Relaxed structures: Mg2Mo3O8

In Mg2Mo3O8, one Mo atom in 6 was replaced by Sr, La or Er. All runs used one cell of 26 atoms, in which the atoms and the lattice relaxed.

Sr substituting for Mo in Mg2Mo3O8 (P63mc), 1 in 6, relaxed in r2SCAN (our DFT code) (doubtful: the reference from which the result counts may be unsound):
26
Lattice="6.1116 -0.1928 -0.0428 -3.2228 5.1964 0.0428 -0.0705 0.0407 9.9024" pbc="T T T"
Mg 0.074 3.293 0.254
O 2.968 0.013 0.636
O 4.361 2.427 0.636
O 5.956 -0.103 0.796
O 1.711 2.348 0.804
Mo 4.334 0.833 1.894
Mo 1.479 0.635 1.966
Mo 3.078 3.405 1.966
O -0.069 1.639 2.817
O 1.435 4.243 2.817
O -1.551 4.231 3.133
O 2.92 1.65 3.202
Mg 0.09 3.284 4.134
Mg 3.124 1.532 5.112
O -1.244 2.517 5.564
O 0.087 4.822 5.564
O 1.444 2.502 5.687
O 5.8 -0.013 5.898
Sr -1.794 4.371 6.874
Mo -0.094 1.828 6.975
Mo 1.259 4.171 6.975
O 4.338 0.831 7.794
O 1.181 1.164 8.055
O 2.471 3.398 8.055
O -0.177 3.438 8.213
Mg 2.886 1.67 9.114

Sr substituting for Mo in Mg2Mo3O8 (P63mc), 1 in 6, relaxed in PBEsol (our DFT code) (doubtful: the reference from which the result counts may be unsound):
26
Lattice="6.0913 -0.1951 -0.0299 -3.2146 5.1776 0.0299 -0.0496 0.0286 9.9207" pbc="T T T"
Mg 0.081 3.275 0.241
O 2.962 0.009 0.647
O 4.35 2.413 0.647
O 5.946 -0.111 0.822
O 1.71 2.335 0.808
Mo 4.325 0.825 1.903
Mo 1.486 0.632 1.973
Mo 3.072 3.38 1.973
O -0.062 1.621 2.819
O 1.442 4.226 2.819
O -1.542 4.212 3.13
O 2.913 1.64 3.205
Mg 0.092 3.269 4.138
Mg 3.114 1.524 5.123
O -1.237 2.505 5.577
O 0.089 4.801 5.577
O 1.438 2.491 5.699
O 5.801 -0.028 5.915
Sr -1.778 4.348 6.892
Mo -0.082 1.813 6.98
Mo 1.265 4.147 6.98
O 4.343 0.814 7.814
O 1.193 1.155 8.069
O 2.473 3.372 8.069
O -0.169 3.419 8.216
Mg 2.901 1.647 9.137

Sr substituting for Mo in Mg2Mo3O8 (P63mc), 1 in 6, relaxed in mBEEF (VASP) (doubtful: the reference from which the result counts may be unsound):
26
Lattice="6.1043 -0.1845 -0.0482 -3.2119 5.1942 0.0482 -0.0788 0.0455 9.9225" pbc="T T T"
Mg 0.071 3.299 0.252
O 2.967 0.02 0.639
O 4.359 2.43 0.639
O 5.958 -0.1 0.799
O 1.706 2.355 0.807
Mo 4.323 0.844 1.898
Mo 1.477 0.638 1.969
Mo 3.078 3.412 1.969
O -0.07 1.641 2.82
O 1.437 4.25 2.82
O -1.545 4.232 3.129
O 2.924 1.652 3.209
Mg 0.093 3.286 4.15
Mg 3.125 1.536 5.117
O -1.244 2.518 5.578
O 0.09 4.828 5.578
O 1.441 2.508 5.699
O 5.781 0.002 5.917
Sr -1.791 4.374 6.894
Mo -0.098 1.832 6.989
Mo 1.256 4.179 6.989
O 4.328 0.841 7.805
O 1.176 1.177 8.062
O 2.461 3.403 8.062
O -0.17 3.438 8.23
Mg 2.87 1.683 9.138
